Sr2ScS3F (I4mm)

The starting structure is that of Ba2ScO3F (I4mm), with O replaced by S and Ba replaced by Sr.

How was it computed?
We optimised the atoms and lattice with plane-wave PBE in VASP, keeping the symmetry. We then ran the hybrid HSE06 (VASP) and mBJ (VASP) on the result. For comparison we relaxed it with the machine-learned potential SevenNet-0.

Computing times, on virtual CPUs of a shared server
Method | k-points | One run
PBE (VASP) | 6×6×6 | 3.2 min on 2 CPUs
mBJ (VASP) | 6×6×6 | 3.9 min on 2 CPUs
HSE06 (VASP) | 3×3×3 | 3.9 min on 4 CPUs
SevenNet-0 | n/a | under 1 s on 1 CPU
One run is the wall time to compute the 7-atom cell from scratch, at fixed geometry with those k-points, plus any analysis of its bands, orbitals and charges, which differs between methods.

A machine-learned potential finds that this structure, once disturbed, distorts and gains at least 61 meV per atom. The formation energy's elemental references include the S8 molecule.

What does the calculation predict?
Property | PBE | HSE06 | SevenNet-0 | mBJ
Band gap (eV) | 1.86 | 2.94 | n/a | 2.68
Formation energy (eV/atom) | −2.290 | n/a | −2.295 | n/a
Volume per atom (Å³) | 24.65 | n/a | 24.60 | n/a

In PBE the gap is nearly direct; the valence edge is mainly S p; the conduction edge is mainly Sc d.

What is known of its stability?
At 0 K, SevenNet-0 finds it unstable, with imaginary vibration at the zone centre (down to 51i cm⁻¹).

Where are the atoms?
The crystal is tetragonal (I4mm). Its primitive cell in extended XYZ format, in Å:
7
Lattice="-5.0041 0 0 0 5.0041 0 2.502 -2.502 -6.8907" pbc="T T T"
F -2.502 2.502 -4.545
S 0 2.502 -6.733
S -2.502 0 -6.733
S 0 0 -2.406
Sc -2.502 2.502 -6.757
Sr 0 0 -5.166
Sr -2.502 2.502 -2.113

Sc has 1 F at 2.21 and 5 S at 2.50 to 2.54 Å.